Relaxed structures: K4Ga4SSe7

In K4Ga4SSe7 at 2 GPa, every K atom was replaced by Ag, Hg or Tl. Each began in the structure of K4Ga4SSe7, and the atoms and the lattice relaxed at 2 GPa within its symmetry.

K4Ga4SSe7 (P3m1), at 2 GPa, relaxed in rev-vdW-DF2 (VASP):
{"group": "P3m1", "cell": {"a": 3.831, "c": 34.784}, "sites": [["Ga", "1a", 0, 0, 0.0399], ["Ga", "1a", 0, 0, 0.4374], ["Ga", "1a", 0, 0, 0.9694], ["Ga", "1c", "2/3", "1/3", 0.1861], ["K", "1a", 0, 0, 0.5299], ["K", "1c", "2/3", "1/3", 0.2788], ["K", "1c", "2/3", "1/3", 0.7117], ["K", "1c", "2/3", "1/3", 0.8215], ["S", "1b", "1/3", "2/3", 0.8754], ["Se", "1b", "1/3", "2/3", 0.1513], ["Se", "1b", "1/3", "2/3", 0.3413], ["Se", "1b", "1/3", "2/3", 0.6487], ["Se", "1c", "2/3", "1/3", 0.073], ["Se", "1c", "2/3", "1/3", 0.4032], ["Se", "1c", "2/3", "1/3", 0.5952], ["Se", "1c", "2/3", "1/3", 0.9372]]}

Ag4Ga4SSe7 (P3m1), at 2 GPa, relaxed in rev-vdW-DF2 (VASP):
{"group": "P3m1", "cell": {"a": 3.856, "c": 29.3}, "sites": [["Ag", "1a", 0, 0, 0.5473], ["Ag", "1c", "2/3", "1/3", 0.2949], ["Ag", "1c", "2/3", "1/3", 0.7088], ["Ag", "1c", "2/3", "1/3", 0.8004], ["Ga", "1a", 0, 0, 0.0357], ["Ga", "1a", 0, 0, 0.462], ["Ga", "1a", 0, 0, 0.9526], ["Ga", "1c", "2/3", "1/3", 0.2097], ["S", "1b", "1/3", "2/3", 0.8167], ["Se", "1b", "1/3", "2/3", 0.1703], ["Se", "1b", "1/3", "2/3", 0.3356], ["Se", "1b", "1/3", "2/3", 0.6626], ["Se", "1c", "2/3", "1/3", 0.0744], ["Se", "1c", "2/3", "1/3", 0.4226], ["Se", "1c", "2/3", "1/3", 0.5917], ["Se", "1c", "2/3", "1/3", 0.9146]]}

Hg4Ga4SSe7 (P3m1), at 2 GPa, relaxed in rev-vdW-DF2 (VASP):
{"group": "P3m1", "cell": {"a": 3.743, "c": 31.463}, "sites": [["Ga", "1a", 0, 0, 0.0377], ["Ga", "1a", 0, 0, 0.4552], ["Ga", "1a", 0, 0, 0.9604], ["Ga", "1c", "2/3", "1/3", 0.2039], ["Hg", "1a", 0, 0, 0.5353], ["Hg", "1c", "2/3", "1/3", 0.2835], ["Hg", "1c", "2/3", "1/3", 0.7152], ["Hg", "1c", "2/3", "1/3", 0.8008], ["S", "1b", "1/3", "2/3", 0.8435], ["Se", "1b", "1/3", "2/3", 0.1658], ["Se", "1b", "1/3", "2/3", 0.3362], ["Se", "1b", "1/3", "2/3", 0.6544], ["Se", "1c", "2/3", "1/3", 0.0753], ["Se", "1c", "2/3", "1/3", 0.4172], ["Se", "1c", "2/3", "1/3", 0.5922], ["Se", "1c", "2/3", "1/3", 0.9232]]}

Tl4Ga4SSe7 (P3m1), at 2 GPa, relaxed in rev-vdW-DF2 (VASP):
{"group": "P3m1", "cell": {"a": 3.889, "c": 31.511}, "sites": [["Ga", "1a", 0, 0, 0.0402], ["Ga", "1a", 0, 0, 0.4524], ["Ga", "1a", 0, 0, 0.963], ["Ga", "1c", "2/3", "1/3", 0.2008], ["S", "1b", "1/3", "2/3", 0.8437], ["Se", "1b", "1/3", "2/3", 0.1657], ["Se", "1b", "1/3", "2/3", 0.331], ["Se", "1b", "1/3", "2/3", 0.6655], ["Se", "1c", "2/3", "1/3", 0.076], ["Se", "1c", "2/3", "1/3", 0.4172], ["Se", "1c", "2/3", "1/3", 0.5825], ["Se", "1c", "2/3", "1/3", 0.9281], ["Tl", "1a", 0, 0, 0.5355], ["Tl", "1c", "2/3", "1/3", 0.2838], ["Tl", "1c", "2/3", "1/3", 0.7124], ["Tl", "1c", "2/3", "1/3", 0.8021]]}
